Relaxed structures: ZrSiS

One point defect at a time was put into ZrSiS: Si vacancy; S vacancy; S interstitial. The perfect cell has 24 atoms. Its lattice was held, and the atoms relaxed.

A neutral Si vacancy in ZrSiS (P4/nmm), 24-atom cell, relaxed in r2SCAN (VASP):
{"group": "I-4m2", "cell": {"a": 7.098, "c": 16.287}, "sites": [["S", "8i", 0, 0.2459, 0.1844], ["S", "8i", 0, 0.2497, 0.6892], ["Si", "2b", 0, 0, 0.5], ["Si", "4f", 0, 0.5, 0.0008], ["Si", "8g", 0.2473, 0.2473, 0], ["Zr", "8i", 0, 0.2498, 0.3657], ["Zr", "8i", 0, 0.2574, 0.8665]]}

A neutral Si vacancy in ZrSiS (P4/nmm), 24-atom cell, relaxed in PBEsol (VASP):
{"group": "I-4m2", "cell": {"a": 7.032, "c": 16.109}, "sites": [["S", "8i", 0, 0.2464, 0.1858], ["S", "8i", 0, 0.2498, 0.6903], ["Si", "2b", 0, 0, 0.5], ["Si", "4f", 0, 0.5, 0.0007], ["Si", "8g", 0.2456, 0.2456, 0], ["Zr", "8i", 0, 0.2496, 0.3645], ["Zr", "8i", 0, 0.2563, 0.8653]]}

A neutral S interstitial in ZrSiS (P4/nmm), 24-atom cell, relaxed in r2SCAN (VASP):
25
Lattice="0 7.0983 0 -7.0983 0 0 -3.5491 3.5491 8.1434" pbc="T T T"
Si -3.549 3.509 0.017
Si -7.098 5.822 0.802
Zr -5.331 3.509 2.167
Zr -1.767 3.509 2.167
Zr -5.251 7.086 2.253
Zr -1.847 7.086 2.253
S -7.098 1.745 3.013
S -3.549 1.823 3.067
S -3.549 5.322 3.06
S -7.098 5.292 3.207
S -8.882 3.606 5.006
S -5.315 3.606 5.006
S -8.859 7.229 5.027
S -5.338 7.229 5.027
Zr -3.549 5.556 5.728
Zr -7.098 8.981 5.907
Zr -7.098 5.365 5.962
Zr -3.549 8.971 6.126
S -3.549 4.057 7.601
Si -7.098 3.619 8.142
Si -8.845 5.378 8.103
Si -5.352 5.378 8.103
Si -3.549 7.06 8.126
Si -8.628 8.84 8.14
Si -5.568 8.84 8.14

A neutral S interstitial in ZrSiS (P4/nmm), 24-atom cell, relaxed in PBEsol (VASP):
25
Lattice="0 7.0322 0 -7.0322 0 0 -3.5161 3.5161 8.0545" pbc="T T T"
Si -3.516 3.478 0.02
Si -7.032 5.68 0.881
Zr -5.283 3.492 2.152
Zr -1.749 3.492 2.152
Zr -5.198 7.033 2.233
Zr -1.834 7.033 2.233
S -7.032 1.738 2.997
S -3.516 5.27 3.024
S -3.516 1.82 3.084
S -7.032 5.256 3.223
S -8.798 3.587 4.933
S -5.267 3.587 4.933
S -8.774 7.162 4.957
S -5.29 7.162 4.957
Zr -3.516 5.491 5.669
Zr -7.032 8.905 5.804
Zr -7.032 5.328 5.894
Zr -3.516 8.89 6.014
S -3.516 3.965 7.519
Si -7.032 3.604 8.049
Si -8.772 5.313 8.02
Si -5.292 5.313 8.02
Si -3.516 6.982 8.016
Si -8.549 8.774 8.015
Si -5.515 8.774 8.015
